Relaxed structures: SrGa2O4

One point defect at a time was put into SrGa2O4: O vacancy (site 1 of 3); O interstitial. The perfect cell has 42 atoms. Its lattice was held, and the atoms relaxed.

SrGa2O4 (Ama2), relaxed in HSE06:
{"group": "Ama2", "cell": {"a": 8.627, "b": 8.968, "c": 5.342}, "sites": [["Ga", "8c", 0.0528, 0.1771, 0.4586], ["O", "4a", 0, 0, 0.307], ["O", "4b", 0.25, 0.2199, 0.3452], ["O", "8c", 0.0547, 0.1723, 0.8009], ["Sr", "4b", 0.25, 0.0092, 0.0013]]}

A neutral O vacancy (site 1 of 3) in SrGa2O4 (Ama2), 42-atom cell, relaxed in HSE06:
41
Lattice="-8.6266 0 0 0 8.968 0 0 4.484 -8.013" pbc="T T T"
O -4.313 4.484 -6.432
O -3.995 7.448 -6.405
O -4.631 10.488 -6.405
O -0.552 7.194 -6.342
O -8.074 10.742 -6.342
O -6.592 6.219 -6.218
O -2.035 11.717 -6.218
Ga -4.87 6.029 -5.597
Ga -3.756 11.907 -5.597
Ga -0.351 3.225 -5.543
Ga -8.275 5.743 -5.543
Sr -2.161 8.838 -5.335
Sr -6.466 9.098 -5.335
O -3.778 2.939 -3.768
O -4.849 6.029 -3.768
O -0.455 2.963 -3.687
O -8.171 6.005 -3.687
O -4.313 8.968 -3.735
O 0 8.968 -3.715
O -6.453 1.959 -3.471
O -2.173 7.009 -3.471
Ga -3.899 7.361 -2.936
Ga -0.448 7.381 -2.894
Ga -8.179 10.555 -2.894
Ga -4.727 10.575 -2.936
Sr -2.108 4.398 -2.63
Sr -6.518 4.57 -2.63
O -8.153 1.511 -1.051
O -4.692 1.523 -1.103
O -4.313 4.484 -1.054
O -3.935 7.445 -1.103
O -0.473 7.457 -1.051
O 0 4.484 -0.863
O -2.149 2.539 -0.787
O -6.478 6.429 -0.787
Ga -3.861 2.913 -0.216
Ga -4.766 6.055 -0.216
Ga -0.436 2.842 -0.149
Ga -8.19 6.126 -0.149
Sr -2.286 8.913 -0.12
Sr -6.34 9.023 -0.12

A neutral O vacancy (site 1 of 3) in SrGa2O4 (Ama2), 42-atom cell, relaxed in PBEsol:
41
Lattice="-8.5628 0 0 0 8.9416 0 0 4.4708 -7.9813" pbc="T T T"
O -4.281 4.471 -6.425
O -3.97 7.455 -6.361
O -4.593 10.428 -6.361
O -0.578 7.185 -6.299
O -7.985 10.699 -6.299
O -6.555 6.23 -6.219
O -2.008 11.653 -6.219
Ga -4.838 6.013 -5.569
Ga -3.725 11.871 -5.569
Ga -0.337 3.222 -5.521
Ga -8.226 5.72 -5.521
Sr -2.153 8.844 -5.312
Sr -6.41 9.039 -5.312
O -3.728 2.949 -3.736
O -0.452 2.977 -3.66
O -8.111 5.964 -3.66
O -4.835 5.993 -3.736
O -4.281 8.942 -3.744
O 0 8.942 -3.731
O -6.402 1.975 -3.483
O -2.161 6.967 -3.483
Ga -3.879 7.337 -2.918
Ga -0.442 7.361 -2.881
Ga -8.121 10.523 -2.881
Ga -4.684 10.546 -2.918
Sr -2.085 4.413 -2.611
Sr -6.478 4.529 -2.611
O -4.661 1.493 -1.081
O -4.281 4.471 -1.077
O -3.902 7.448 -1.081
O -8.082 1.483 -1.032
O -0.481 7.459 -1.032
O 0 4.471 -0.885
O -2.132 2.515 -0.814
O -6.431 6.426 -0.814
Ga -3.835 2.906 -0.208
Ga -4.727 6.035 -0.208
Ga -0.428 2.832 -0.142
Ga -8.135 6.11 -0.142
Sr -2.267 8.913 -0.113
Sr -6.296 8.971 -0.113

A neutral O vacancy (site 1 of 3) in SrGa2O4 (Ama2), 42-atom cell, relaxed in r2SCAN:
41
Lattice="-8.5913 0 0 0 8.9821 0 0 4.491 -7.9763" pbc="T T T"
O -4.296 4.491 -6.407
O -3.992 7.475 -6.364
O -4.599 10.489 -6.364
O -0.556 7.213 -6.299
O -8.036 10.751 -6.299
O -6.57 6.241 -6.195
O -2.021 11.723 -6.195
Ga -4.85 6.036 -5.57
Ga -3.741 11.928 -5.57
Ga -0.342 3.238 -5.519
Ga -8.249 5.745 -5.519
Sr -2.154 8.904 -5.325
Sr -6.437 9.06 -5.325
O -3.763 2.953 -3.74
O -0.449 2.978 -3.664
O -8.142 6.004 -3.664
O -4.828 6.029 -3.74
O -4.296 8.982 -3.722
O 0 8.982 -3.71
O -6.428 1.959 -3.465
O -2.164 7.023 -3.465
Ga -3.885 7.375 -2.921
Ga -0.442 7.396 -2.884
Ga -8.149 10.569 -2.884
Ga -4.706 10.589 -2.921
Sr -2.1 4.441 -2.622
Sr -6.491 4.542 -2.622
O -4.672 1.516 -1.087
O -4.296 4.491 -1.058
O -3.92 7.466 -1.087
O -8.13 1.502 -1.039
O -0.461 7.48 -1.039
O 0 4.491 -0.862
O -2.142 2.55 -0.793
O -6.449 6.432 -0.793
Ga -3.85 2.921 -0.212
Ga -4.741 6.061 -0.212
Ga -0.434 2.85 -0.144
Ga -8.157 6.133 -0.144
Sr -6.323 9.006 -0.128
Sr -2.268 8.958 -0.128

A neutral O interstitial in SrGa2O4 (Ama2), 42-atom cell, spin-polarized, relaxed in HSE06:
43
Lattice="-8.6266 0 0 0 8.968 0 0 4.484 -8.013" pbc="T T T"
O -3.796 7.369 -6.417
O -0.517 7.369 -6.417
O -8.297 10.428 -6.387
O -4.642 10.428 -6.387
O -8.355 4.429 -6.32
O -4.585 4.429 -6.32
O -2.157 11.717 -6.23
O -6.47 6.632 -6.079
O -2.157 4.829 -5.525
Ga -8.149 6.09 -5.543
Ga -4.791 6.09 -5.543
Ga -3.902 11.889 -5.548
Ga -0.411 11.889 -5.548
Sr -2.157 8.842 -5.328
Sr -6.47 9.07 -5.335
O -3.783 2.85 -3.738
O -0.53 2.85 -3.738
O -8.229 5.981 -3.711
O -4.71 5.981 -3.711
O -8.478 8.931 -3.683
O -4.462 8.931 -3.683
O -6.47 2.085 -3.452
O -2.157 7.195 -3.459
Ga -3.886 7.395 -2.864
Ga -0.427 7.395 -2.864
Ga -8.153 10.55 -2.876
Ga -4.787 10.55 -2.876
Sr -2.157 4.426 -2.792
Sr -6.47 4.581 -2.647
O -8.2 1.511 -1.049
O -4.74 1.511 -1.049
O -8.568 4.472 -1.04
O -4.372 4.472 -1.04
O -3.848 7.423 -1.036
O -0.465 7.423 -1.036
O -2.157 2.582 -0.876
O -6.47 6.482 -0.726
Ga -3.85 2.908 -0.233
Ga -0.463 2.908 -0.233
Ga -8.188 6.058 -0.199
Ga -4.752 6.058 -0.199
Sr -2.157 8.971 -0.08
Sr -6.47 0.06 -0.019

A neutral O interstitial in SrGa2O4 (Ama2), 42-atom cell, spin-polarized, relaxed in PBEsol:
43
Lattice="-8.5628 0 0 0 8.9416 0 0 4.4708 -7.9813" pbc="T T T"
O -3.768 7.393 -6.376
O -0.513 7.393 -6.376
O -8.355 4.427 -6.333
O -4.489 4.427 -6.333
O -8.18 10.41 -6.343
O -4.665 10.41 -6.343
O -2.141 11.522 -6.244
O -6.422 6.567 -6.098
O -2.141 4.703 -5.498
Ga -8.113 6.076 -5.514
Ga -4.731 6.076 -5.514
Ga -3.846 11.85 -5.512
Ga -0.436 11.85 -5.512
Sr -2.141 8.853 -5.281
Sr -6.422 9.018 -5.312
O -3.748 2.868 -3.698
O -0.533 2.868 -3.698
O -8.153 5.948 -3.681
O -4.691 5.948 -3.681
O -8.444 8.909 -3.696
O -4.4 8.909 -3.696
O -6.422 2.074 -3.477
O -2.141 7.114 -3.469
Ga -8.097 10.517 -2.859
Ga -4.747 10.517 -2.859
Sr -2.141 4.458 -2.805
Ga -3.859 7.373 -2.839
Ga -0.422 7.373 -2.839
Sr -6.422 4.545 -2.624
O -8.529 4.48 -1.06
O -4.315 4.48 -1.06
O -8.111 1.509 -1.027
O -4.733 1.509 -1.027
O -3.82 7.448 -1.01
O -0.462 7.448 -1.01
O -2.141 2.531 -0.892
O -6.422 6.479 -0.782
Ga -3.82 2.913 -0.231
Ga -0.461 2.913 -0.231
Ga -8.128 6.056 -0.192
Ga -4.716 6.056 -0.192
Sr -2.141 0.026 -0.021
Sr -6.422 0.053 -0.021

A neutral O interstitial in SrGa2O4 (Ama2), 42-atom cell, spin-polarized, relaxed in r2SCAN:
43
Lattice="-8.5913 0 0 0 8.9821 0 0 4.491 -7.9763" pbc="T T T"
O -3.789 7.404 -6.376
O -0.507 7.404 -6.376
O -8.357 4.439 -6.309
O -4.53 4.439 -6.309
O -8.251 10.446 -6.345
O -4.636 10.446 -6.345
O -2.148 11.671 -6.213
O -6.443 6.596 -6.079
O -2.148 4.818 -5.485
Ga -8.13 6.095 -5.519
Ga -4.757 6.095 -5.519
Ga -3.875 11.907 -5.516
Ga -0.42 11.907 -5.516
Sr -2.148 8.905 -5.298
Sr -6.443 9.051 -5.324
O -3.771 2.872 -3.706
O -0.524 2.872 -3.706
O -8.193 5.986 -3.687
O -4.694 5.986 -3.687
O -8.461 8.949 -3.675
O -4.425 8.949 -3.675
O -6.443 2.069 -3.463
O -2.148 7.186 -3.448
Ga -8.123 10.564 -2.863
Ga -4.764 10.564 -2.863
Sr -2.148 4.478 -2.782
Ga -3.872 7.409 -2.847
Ga -0.424 7.409 -2.847
Sr -6.443 4.559 -2.639
O -8.156 1.519 -1.035
O -4.731 1.519 -1.035
O -8.557 4.489 -1.044
O -4.33 4.489 -1.044
O -3.845 7.458 -1.019
O -0.45 7.458 -1.019
O -2.148 2.568 -0.878
O -6.443 6.472 -0.744
Ga -3.833 2.92 -0.231
Ga -0.462 2.92 -0.231
Ga -8.159 6.069 -0.195
Ga -4.728 6.069 -0.195
Sr -2.148 9.012 -0.057
Sr -6.443 0.037 -0.035
